Relaxed structures: Hf2TiS3Se3

In Hf2TiS3Se3, one Se atom in 12 (site 1 of 3) was replaced by Cl, As or I. All runs used one cell of 36 atoms, in which the atoms and the lattice relaxed.

Cl substituting for Se (site 1 of 3) in Hf2TiS3Se3 (P3m1), 1 in 12, spin-polarized, relaxed in PBE+D3(BJ) (VASP):
{"group": "P3m1", "cell": {"a": 7.196, "c": 17.511}, "sites": [["Cl", "1a", 0, 0, 0.2581], ["Hf", "1c", "2/3", "1/3", 0.6692], ["Hf", "1c", "2/3", "1/3", 0.9946], ["Hf", "3d", 0.1667, 0.3333, 0.6692], ["Hf", "3d", 0.1667, 0.3334, 0.9943], ["S", "1a", 0, 0, 0.9127], ["S", "1b", "1/3", "2/3", 0.416], ["S", "1b", "1/3", "2/3", 0.7509], ["S", "3d", 0.3303, 0.1652, 0.4133], ["S", "3d", 0.3334, 0.1667, 0.7508], ["S", "3d", 0.5002, 0.0003, 0.9129], ["Se", "1a", 0, 0, 0.5748], ["Se", "1b", "1/3", "2/3", 0.0888], ["Se", "3d", 0.333, 0.1665, 0.0889], ["Se", "3d", 0.5, 0, 0.5748], ["Se", "3d", 0.5002, 0.0003, 0.2523], ["Ti", "1c", "2/3", "1/3", 0.3459], ["Ti", "3d", 0.1729, 0.3459, 0.3398]]}

As substituting for Se (site 1 of 3) in Hf2TiS3Se3 (P3m1), 1 in 12, spin-polarized, relaxed in PBE+D3(BJ) (VASP):
{"group": "P3m1", "cell": {"a": 7.19, "c": 17.324}, "sites": [["As", "1a", 0, 0, 0.2487], ["Hf", "1c", "2/3", "1/3", 0.6689], ["Hf", "1c", "2/3", "1/3", 0.9983], ["Hf", "3d", 0.1667, 0.3334, 0.669], ["Hf", "3d", 0.1667, 0.3334, 0.9961], ["S", "1a", 0, 0, 0.9135], ["S", "1b", "1/3", "2/3", 0.4129], ["S", "1b", "1/3", "2/3", 0.7517], ["S", "3d", 0.3335, 0.1667, 0.7516], ["S", "3d", 0.3344, 0.1672, 0.413], ["S", "3d", 0.5011, 0.0021, 0.9144], ["Se", "1a", 0, 0, 0.5736], ["Se", "1b", "1/3", "2/3", 0.0914], ["Se", "3d", 0.0001, 0.5001, 0.5735], ["Se", "3d", 0.3303, 0.1651, 0.0927], ["Se", "3d", 0.5006, 0.0012, 0.25], ["Ti", "1c", "2/3", "1/3", 0.3397], ["Ti", "3d", 0.1657, 0.3314, 0.3401]]}

I substituting for Se (site 1 of 3) in Hf2TiS3Se3 (P3m1), 1 in 12, spin-polarized, relaxed in PBE+D3(BJ) (VASP):
{"group": "P3m1", "cell": {"a": 7.221, "c": 17.695}, "sites": [["Hf", "1c", "2/3", "1/3", 0.6699], ["Hf", "1c", "2/3", "1/3", 0.9888], ["Hf", "3d", 0.1666, 0.3333, 0.6695], ["Hf", "3d", 0.1667, 0.3334, 0.9919], ["I", "1a", 0, 0, 0.2433], ["S", "1a", 0, 0, 0.9116], ["S", "1b", "1/3", "2/3", 0.4219], ["S", "1b", "1/3", "2/3", 0.7501], ["S", "3d", 0.0023, 0.5011, 0.9106], ["S", "3d", 0.3291, 0.1645, 0.4156], ["S", "3d", 0.3332, 0.1666, 0.7502], ["Se", "1a", 0, 0, 0.5764], ["Se", "1b", "1/3", "2/3", 0.0857], ["Se", "3d", 0.3372, 0.1686, 0.084], ["Se", "3d", 0.5003, 0.0005, 0.5766], ["Se", "3d", 0.5003, 0.0007, 0.2574], ["Ti", "1c", "2/3", "1/3", 0.35], ["Ti", "3d", 0.1759, 0.3518, 0.345]]}
